Relaxed structures: Ga2Al2P3As

One point defect at a time was put into Ga2Al2P3As: Ga-on-Al antisite (next to 2 As and 2 P); P vacancy (site 3 of 3); Ga interstitial. The perfect cell has 32 atoms. Its lattice was held, and the atoms relaxed.

Ga2Al2P3As (Pm), relaxed in r2SCAN:
{"group": "Pm", "cell": {"a": 6.755, "b": 3.901, "c": 6.756, "beta": 109.46}, "sites": [["Al", "1a", 0.998, 0, 0.9933], ["Al", "1b", 0.9961, 0.5, 0.505], ["As", "1a", 0.1242, 0, 0.3743], ["Ga", "1a", 0.5057, 0, 0.5021], ["Ga", "1b", 0.5005, 0.5, 0.9997], ["P", "1a", 0.6252, 0, 0.8749], ["P", "1b", 0.1255, 0.5, 0.8757], ["P", "1b", 0.6248, 0.5, 0.3749]]}

Ga2Al2P3As (Pm), relaxed in PBEsol:
{"group": "Pm", "cell": {"a": 6.743, "b": 3.895, "c": 6.744, "beta": 109.44}, "sites": [["Al", "1a", 0.0072, 0, 0.0023], ["Al", "1b", 0.4947, 0.5, 0.0043], ["As", "1a", 0.6257, 0, 0.8756], ["Ga", "1a", 0.4978, 0, 0.494], ["Ga", "1b", 0.0002, 0.5, 0.4992], ["P", "1a", 0.1252, 0, 0.3752], ["P", "1b", 0.1239, 0.5, 0.8737], ["P", "1b", 0.6253, 0.5, 0.3757]]}

Ga2Al2P3As (Pm), relaxed in r2SCAN+D3(BJ)-ATM:
{"group": "Pm", "cell": {"a": 6.732, "b": 3.888, "c": 6.733, "beta": 109.46}, "sites": [["Al", "1a", 0.998, 0, 0.9932], ["Al", "1b", 0.996, 0.5, 0.505], ["As", "1a", 0.1242, 0, 0.3743], ["Ga", "1a", 0.5058, 0, 0.5022], ["Ga", "1b", 0.5006, 0.5, 0.9997], ["P", "1a", 0.6251, 0, 0.875], ["P", "1b", 0.1256, 0.5, 0.8757], ["P", "1b", 0.6247, 0.5, 0.3749]]}

A neutral Ga-on-Al antisite (next to 2 As and 2 P) in Ga2Al2P3As (Pm), 32-atom cell, relaxed in r2SCAN:
32
Lattice="4.5041 0 6.3708 -2.2513 7.8029 6.3702 -2.2513 -7.8029 6.3702" pbc="T T T"
As -0.005 -0.003 2.385
P -1.123 -5.852 5.578
P -1.123 -1.952 5.58
P 2.252 0.001 5.575
P -1.124 1.951 5.575
P -1.123 5.854 5.58
Ga 1.131 -1.951 6.369
Ga 1.128 1.951 6.368
P 1.126 -5.852 8.759
As -2.256 -3.899 8.755
P 1.125 -1.952 8.76
As -2.252 0.001 8.753
P 1.127 1.951 8.76
As -2.252 3.901 8.753
P 1.125 5.853 8.76
Ga 0.032 -3.903 9.57
Al 3.339 -1.953 9.589
Ga 0.038 0.001 9.57
Ga 3.341 1.951 9.585
Ga 0.038 3.901 9.57
P 0.001 -3.902 11.945
P 0.002 0 11.944
P 0.002 3.902 11.944
Al 2.253 -3.904 12.698
Ga -1.12 -1.951 12.739
Al 2.256 0 12.696
Ga -1.12 1.951 12.739
Al 2.256 3.901 12.696
Ga -2.219 0.002 15.94
Al 1.088 -1.948 15.96
Al 1.09 1.951 15.957
Al 0.002 0.002 19.068

A neutral Ga-on-Al antisite (next to 2 As and 2 P) in Ga2Al2P3As (Pm), 32-atom cell, relaxed in PBEsol:
32
Lattice="4.4977 0 6.36 -2.2464 7.7891 6.3583 -2.2464 -7.7891 6.3583" pbc="T T T"
As -0.004 -0.002 2.381
P -1.117 -1.949 5.572
P 2.247 0.001 5.564
P -1.118 1.947 5.563
P -1.117 5.844 5.572
Ga 1.132 -1.947 6.358
Ga 1.128 1.947 6.358
P 1.122 -5.842 8.742
As -2.251 -3.893 8.74
P 1.121 -1.949 8.743
As -2.244 0.001 8.736
P 1.127 1.947 8.744
As -2.244 3.893 8.736
P 1.121 5.843 8.743
Ga 0.034 -3.897 9.553
Al 3.332 -1.951 9.574
Ga 0.042 0.001 9.553
Ga 3.335 1.947 9.569
Ga 0.042 3.893 9.553
P 0 -3.896 11.922
P 0.002 0 11.922
P -3.362 1.947 11.928
P 0.002 3.895 11.922
Al 2.25 -3.897 12.673
Ga -1.114 -1.948 12.717
Al 2.253 0.001 12.67
Ga -1.114 1.947 12.716
Al 2.253 3.894 12.67
Al 1.086 -1.944 15.933
Ga -2.212 0.002 15.911
Al 1.088 1.947 15.93
Al 0.004 0.002 19.031

A neutral Ga-on-Al antisite (next to 2 As and 2 P) in Ga2Al2P3As (Pm), 32-atom cell, relaxed in r2SCAN+D3(BJ)-ATM:
32
Lattice="4.4887 0 6.3488 -2.2434 7.7759 6.3481 -2.2434 -7.7759 6.3481" pbc="T T T"
As -0.005 -0.003 2.377
P -1.118 -5.832 5.559
P -1.119 -1.946 5.561
P 2.244 0.001 5.555
P -1.12 1.944 5.556
P -1.119 5.834 5.561
Ga 1.127 -1.944 6.347
Ga 1.124 1.944 6.347
P 1.121 -5.832 8.729
As -2.248 -3.885 8.725
P 1.12 -1.945 8.729
As -2.244 0.001 8.723
P 1.123 1.944 8.73
As -2.244 3.887 8.723
P 1.12 5.833 8.729
Ga 0.032 -3.89 9.537
Ga 0.038 0.001 9.537
Ga 0.038 3.887 9.537
Al 3.327 -1.947 9.556
Ga 3.329 1.944 9.552
P 0.001 -3.889 11.904
P 0.002 0 11.903
P 0.002 3.888 11.903
Al 2.245 -3.89 12.654
Ga -1.116 -1.944 12.695
Al 2.248 0 12.651
Ga -1.116 1.944 12.695
Al 2.248 3.888 12.651
Al 1.084 -1.941 15.905
Ga -2.211 0.002 15.885
Al 1.087 1.944 15.902
Al 0.002 0.002 19.002

A neutral P vacancy (site 3 of 3) in Ga2Al2P3As (Pm), 32-atom cell, spin-polarized, relaxed in r2SCAN:
31
Lattice="4.5041 0 6.3708 -2.2513 7.8029 6.3702 -2.2513 -7.8029 6.3702" pbc="T T T"
As -0.042 0.06 2.49
P -1.102 -1.957 5.559
P 2.251 0.021 5.597
Ga 1.162 -1.946 6.365
Al 4.485 0.017 6.393
Ga 0.986 1.951 6.383
As -2.227 0.039 8.641
As -2.227 3.862 8.641
P 1.122 -5.852 8.76
P 1.123 -1.961 8.755
P 1.144 1.951 8.78
As -2.293 -3.961 8.86
Al 3.356 -1.983 9.547
Ga 0.036 0.014 9.542
Ga 0.036 3.888 9.542
Ga 0.032 -3.902 9.596
Al 3.227 1.951 9.899
P -3.353 -1.945 11.93
P 0.02 0.014 11.916
P -3.37 1.951 11.946
P 0.02 3.888 11.916
P -0.001 -3.922 11.968
Al 2.314 0.091 12.553
Al 2.314 3.81 12.553
Ga -1.089 -1.955 12.735
Ga -1.112 1.951 12.736
Al 2.233 -3.918 12.763
P -1.128 -1.94 15.125
Al 1.105 -1.918 15.917
Al 1.094 1.951 15.937
Ga -2.219 0.001 15.966

A neutral P vacancy (site 3 of 3) in Ga2Al2P3As (Pm), 32-atom cell, spin-polarized, relaxed in PBEsol:
31
Lattice="4.4977 0 6.36 -2.2464 7.7891 6.3583 -2.2464 -7.7891 6.3583" pbc="T T T"
As -0.054 0.074 2.503
Ga 2.277 0.001 3.219
P -1.097 -1.959 5.551
P 2.236 0.026 5.588
Al -2.154 0.124 6.139
Al -2.154 3.771 6.139
Ga 1.164 -1.948 6.353
Al 4.47 0.021 6.391
Ga 0.969 1.947 6.371
As -2.216 0.044 8.604
As -2.216 3.851 8.604
P 1.118 -5.842 8.743
P 1.118 -1.959 8.738
P 1.149 1.947 8.762
As -2.3 -3.968 8.861
Al 3.351 -1.988 9.526
Ga 0.036 0.017 9.525
Ga 0.036 3.877 9.525
Ga 0.03 -3.896 9.577
Al 3.207 1.947 9.948
P -0.01 -3.921 11.946
P -3.343 -1.936 11.909
P 0.034 0.016 11.894
P -3.357 1.947 11.927
P 0.034 3.879 11.894
Al 2.224 -3.915 12.75
Ga -1.082 -1.946 12.711
Ga -1.1 1.947 12.711
P -1.129 -1.936 15.097
Al 1.105 -1.906 15.885
Al 1.094 1.947 15.907

A neutral P vacancy (site 3 of 3) in Ga2Al2P3As (Pm), 32-atom cell, spin-polarized, relaxed in r2SCAN+D3(BJ)-ATM:
31
Lattice="4.4887 0 6.3488 -2.2434 7.7759 6.3481 -2.2434 -7.7759 6.3481" pbc="T T T"
As -0.046 0.063 2.487
P -1.098 -1.95 5.541
P 2.239 0.023 5.58
Al -2.17 0.109 6.149
Al -2.17 3.779 6.149
Ga 1.159 -1.943 6.343
Al 4.467 0.017 6.375
Ga 0.977 1.944 6.361
As -2.218 0.041 8.603
As -2.218 3.847 8.603
P 1.118 -5.832 8.73
P 1.118 -1.956 8.725
P 1.141 1.944 8.748
As -2.289 -3.951 8.835
Al 3.345 -1.981 9.512
Ga 0.034 0.014 9.509
Ga 0.034 3.874 9.509
Ga 0.031 -7.774 9.563
Ga 0.031 -3.889 9.563
Al 3.211 1.944 9.882
P -0.004 -3.911 11.928
P -3.342 -1.938 11.889
P 0.025 0.015 11.875
P -3.358 1.944 11.906
P 0.025 3.873 11.875
Al 2.224 -3.905 12.723
Ga -1.085 -1.945 12.691
Ga -1.107 1.944 12.691
P -1.125 -1.932 15.073
Al 1.102 -1.907 15.86
Al 1.091 1.944 15.882

A neutral Ga interstitial in Ga2Al2P3As (Pm), 32-atom cell, relaxed in r2SCAN:
33
Lattice="4.5041 0 6.3708 -2.2513 7.8029 6.3702 -2.2513 -7.8029 6.3702" pbc="T T T"
As -0.003 -0.009 2.413
P -1.303 -5.852 5.621
P -1.081 -2.041 5.559
P 2.227 -0.018 5.577
P -1.092 1.951 5.578
Al -2.16 -0.112 6.273
Al -2.16 4.014 6.273
Ga 1.151 -1.965 6.381
Al 4.436 -0.035 6.368
Ga 1.157 1.951 6.372
P 1.098 -5.852 8.771
As -2.254 -3.893 8.783
P 1.146 -1.97 8.755
As -2.205 -0.01 8.768
P 1.153 1.951 8.754
As -2.205 3.912 8.768
Ga 0.043 -3.882 9.585
Al 3.341 -1.963 9.583
Ga 0.104 -0.008 9.555
Al 3.348 1.951 9.592
Ga 0.104 3.909 9.555
P -0.024 -3.884 11.948
P -3.332 -1.861 11.929
P 0.017 -0.007 11.924
P 0.017 3.908 11.924
Al 2.185 -3.866 12.739
Ga -1.345 1.951 12.669
Ga -1.1 -1.936 12.751
Ga 1.05 1.951 13.483
P -1.105 -1.932 15.125
Al 1.09 -1.938 15.953
Ga -2.208 -0.019 15.955
Al 1.078 1.951 16.052

A neutral Ga interstitial in Ga2Al2P3As (Pm), 32-atom cell, relaxed in PBEsol:
33
Lattice="4.4977 0 6.36 -2.2464 7.7891 6.3583 -2.2464 -7.7891 6.3583" pbc="T T T"
As -0.001 -0.009 2.42
P -1.063 -2.061 5.543
P -1.311 -5.842 5.633
P 2.215 -0.017 5.564
P -1.099 1.947 5.576
Al -2.147 -0.134 6.244
Al -2.147 4.029 6.244
Ga 1.16 -1.969 6.368
Al 4.416 -0.037 6.367
Ga 1.149 1.947 6.361
P 1.106 -5.842 8.744
P 1.138 -1.965 8.735
As -2.201 -0.002 8.741
P 1.146 1.947 8.734
As -2.201 3.897 8.741
As -2.247 -3.886 8.778
Ga 0.104 -0.006 9.54
Ga 0.104 3.901 9.54
Ga 0.052 -3.881 9.565
Al 3.33 -1.966 9.561
Al 3.332 1.947 9.581
P -0.032 -3.878 11.922
P -3.309 -1.833 11.902
P 0.023 0.005 11.905
P 0.023 3.89 11.905
Ga -1.336 1.947 12.645
Al 2.169 -3.858 12.725
Ga -1.086 -1.926 12.726
Ga 1.082 1.947 13.466
P -1.109 -1.93 15.094
Al 1.084 -1.928 15.92
Ga -2.194 -0.014 15.923
Al 1.072 1.947 16.044

A neutral Ga interstitial in Ga2Al2P3As (Pm), 32-atom cell, relaxed in r2SCAN+D3(BJ)-ATM:
33
Lattice="4.4887 0 6.3488 -2.2434 7.7759 6.3481 -2.2434 -7.7759 6.3481" pbc="T T T"
As -0.003 -0.008 2.405
P -1.075 -2.037 5.539
P -1.304 -5.832 5.603
P 2.217 -0.018 5.557
P -1.089 1.944 5.56
Al -2.151 -0.115 6.251
Al 4.418 -0.036 6.348
Al -2.151 4.003 6.251
Ga 1.147 -1.96 6.359
Ga 1.152 1.944 6.351
P 1.097 -5.832 8.737
P 1.142 -1.963 8.724
As -2.195 -0.009 8.737
P 1.148 1.944 8.724
As -2.195 3.897 8.737
As -2.246 -3.879 8.754
Al 3.33 -1.957 9.549
Ga 0.104 -0.008 9.524
Ga 0.104 3.896 9.524
Ga 0.044 -3.87 9.55
Al 3.336 1.944 9.56
P -0.026 -3.87 11.905
P -3.318 -1.851 11.887
P 0.018 -0.005 11.884
P 0.018 3.893 11.884
Ga -1.343 1.944 12.623
Al 2.175 -3.852 12.696
Ga -1.096 -1.928 12.707
Ga 1.049 1.944 13.436
P -1.101 -1.925 15.072
Al 1.087 -1.93 15.897
Ga -2.2 -0.018 15.898
Al 1.076 1.944 15.997
